Relaxed structures: NbSSe

The amount of Bi in NbSSe was varied, by putting it in place of one Nb atom (next to 2 S and 4 Se) in cells of 36, 24 and 12 atoms. In each cell the atoms and the lattice relaxed.

Bi substituting for Nb (next to 2 S and 4 Se) in NbSSe (Pm), 8.33% Bi, relaxed in r2SCAN+D3(BJ):
36
Lattice="-5.9697 6.8579 0.0288 -2.044 -6.8782 6.2675 3.965 6.8716 6.2206" pbc="T T T"
S -1.03 1.745 1.587
Se -3.953 3.445 1.652
Se -4.03 6.844 1.682
Se 0.11 -0.225 4.567
Se -6.073 3.367 4.614
Se 0.114 3.638 4.557
Se 0.012 6.932 4.597
S -3.306 1.686 4.699
S -2.971 5.046 4.743
S -3.036 8.562 4.735
S -3.044 -1.677 4.759
Nb 2.102 3.487 6.248
Nb -3.937 -3.446 6.294
Nb -1.086 -1.837 6.279
Nb -4.104 -0.022 6.29
Nb -7.146 1.711 6.307
Bi -1.02 1.709 6.265
Nb -4.059 3.409 6.286
Nb -1.042 5.247 6.271
Nb -3.862 6.804 6.28
Nb 2.092 6.887 6.25
Nb -1.089 8.568 6.267
Nb -1.126 12.036 6.258
S -3.03 -1.673 7.813
S -2.957 5.046 7.807
S 2.985 5.186 7.806
S -3.022 8.566 7.811
S -3.291 1.685 7.866
Se 0.03 6.934 7.915
Se 0.136 -0.221 7.961
Se -6.048 3.367 7.973
Se 0.14 3.639 7.962
S 0.924 -1.692 10.944
S 0.876 1.734 10.948
Se -2.049 3.431 10.899
Se -2.133 6.842 10.859

Bi substituting for Nb (next to 2 S and 4 Se) in NbSSe (Pm), 8.33% Bi, relaxed in PBE+D3(BJ):
36
Lattice="-5.9033 6.7889 0.0385 -2.043 -6.8185 6.0956 3.9154 6.8074 6.0296" pbc="T T T"
S -1.003 1.723 1.603
Se -3.922 3.414 1.679
Se -3.983 6.782 1.715
Se 0.1 3.596 4.344
Se 0.091 -0.23 4.362
Se -6.025 3.331 4.416
Se -0.013 6.854 4.379
S -3.289 1.659 4.508
S -3.033 -1.686 4.58
S -2.951 4.993 4.558
S -3.009 8.481 4.556
Nb -3.933 -3.433 6.127
Nb -1.082 -1.819 6.103
Nb -4.079 -0.035 6.123
Nb -7.068 1.698 6.146
Bi -1.035 1.691 6.081
Nb -4.032 3.37 6.117
Nb 2.056 3.465 6.062
Nb -1.026 5.182 6.092
Nb -3.841 6.731 6.107
Nb 2.025 6.841 6.067
Nb -1.053 8.475 6.084
Nb -1.093 11.926 6.074
S -3.011 -1.677 7.645
S -2.93 4.997 7.64
S 2.949 5.149 7.617
S -2.99 8.487 7.629
S -3.271 1.657 7.711
Se 0.124 -0.227 7.804
Se -5.995 3.333 7.835
Se 0.135 3.602 7.811
Se 0.006 6.861 7.765
Se -2.068 3.393 10.519
Se -2.14 6.781 10.473
S 0.881 -1.666 10.579
S 0.851 1.704 10.58

Bi substituting for Nb (next to 2 S and 4 Se) in NbSSe (Pm), 12.5% Bi, relaxed in r2SCAN+D3(BJ):
24
Lattice="-3.9521 0 -6.2265 6.0129 6.921 -0.0549 6.0129 -6.921 -0.0549" pbc="T T T"
Nb 3.039 -1.651 -6.269
Nb 6.022 -0.017 -6.302
Nb 2.963 1.73 -6.267
Nb 3.039 5.112 -6.269
Nb 0.009 -3.444 -6.248
Nb 0.187 -0.058 -6.243
Nb 0.187 3.519 -6.243
S 7.126 -1.642 -4.782
S 6.805 1.73 -4.751
S 1.114 -1.818 -4.727
S 1.023 1.73 -4.715
Se 4.243 -3.263 -4.588
Se 4.033 0.038 -4.615
Se 4.033 3.423 -4.615
Se -1.77 -0.198 -4.533
Se 2.16 -0.211 -1.712
Se 7.946 0.04 -1.732
Se 7.946 3.42 -1.732
Se 2.16 3.671 -1.712
S 4.711 -5.191 -1.6
S 5.043 -1.811 -1.558
S 4.949 1.73 -1.553
S 5.043 5.271 -1.558
Bi 7.023 -5.191 -0.077

Bi substituting for Nb (next to 2 S and 4 Se) in NbSSe (Pm), 12.5% Bi, relaxed in PBE+D3(BJ):
24
Lattice="-3.8968 0 -6.0453 5.9574 6.8598 -0.0715 5.9574 -6.8598 -0.0715" pbc="T T T"
Nb 0.023 -3.413 -6.074
Nb 3.035 -1.646 -6.108
Nb 0.193 -0.053 -6.072
Nb 5.981 -0.017 -6.145
Nb 2.984 1.715 -6.105
Nb 0.193 3.483 -6.072
Nb 3.035 5.076 -6.108
S 1.127 -1.796 -4.553
S 7.085 -1.634 -4.625
S 6.755 1.715 -4.582
S 1.051 1.715 -4.543
Se 4.23 -3.231 -4.406
Se 4.015 0.031 -4.433
Se 4.015 3.399 -4.433
Se -1.728 -0.199 -4.334
Se 7.866 0.033 -1.779
Se 7.866 3.397 -1.779
Se 2.138 -0.207 -1.743
Se 2.138 3.637 -1.743
S 4.655 -5.145 -1.629
S 4.991 -1.789 -1.583
S 4.914 1.715 -1.571
S 4.991 5.219 -1.583
Bi 6.941 -5.145 -0.099

Bi substituting for Nb (next to 2 S and 4 Se) in NbSSe (Pm), 25% Bi, relaxed in r2SCAN+D3(BJ):
12
Lattice="0 7.0659 0 -6.1423 -3.5329 0.0858 4.0077 0 6.1824" pbc="T T T"
Nb -2.055 0.068 0.101
Nb -5.058 1.766 0.145
Nb -2.055 3.465 0.101
S -1.183 1.766 1.606
S -1.001 5.299 1.565
Se -4.001 0.105 1.777
Se -4.001 3.428 1.777
Se 0.015 0.188 4.511
Se 0.015 3.344 4.511
S 2.718 1.766 4.62
S 2.979 5.299 4.793
Bi -1.144 -1.766 6.067

Bi substituting for Nb (next to 2 S and 4 Se) in NbSSe (Pm), 25% Bi, relaxed in PBE+D3(BJ):
12
Lattice="0 6.982 0 -6.1182 -3.491 0.0762 3.9992 0 6.0127" pbc="T T T"
Nb -2.041 0.054 0.073
Nb -5.063 1.745 0.114
Nb -2.041 3.437 0.073
S -0.997 5.236 1.55
S -1.203 1.745 1.621
Se -3.966 0.13 1.792
Se -3.966 3.361 1.792
Se 0.021 0.185 4.323
Se 0.021 3.306 4.323
S 2.727 1.745 4.437
S 2.975 5.236 4.589
Bi -1.143 -1.745 5.977
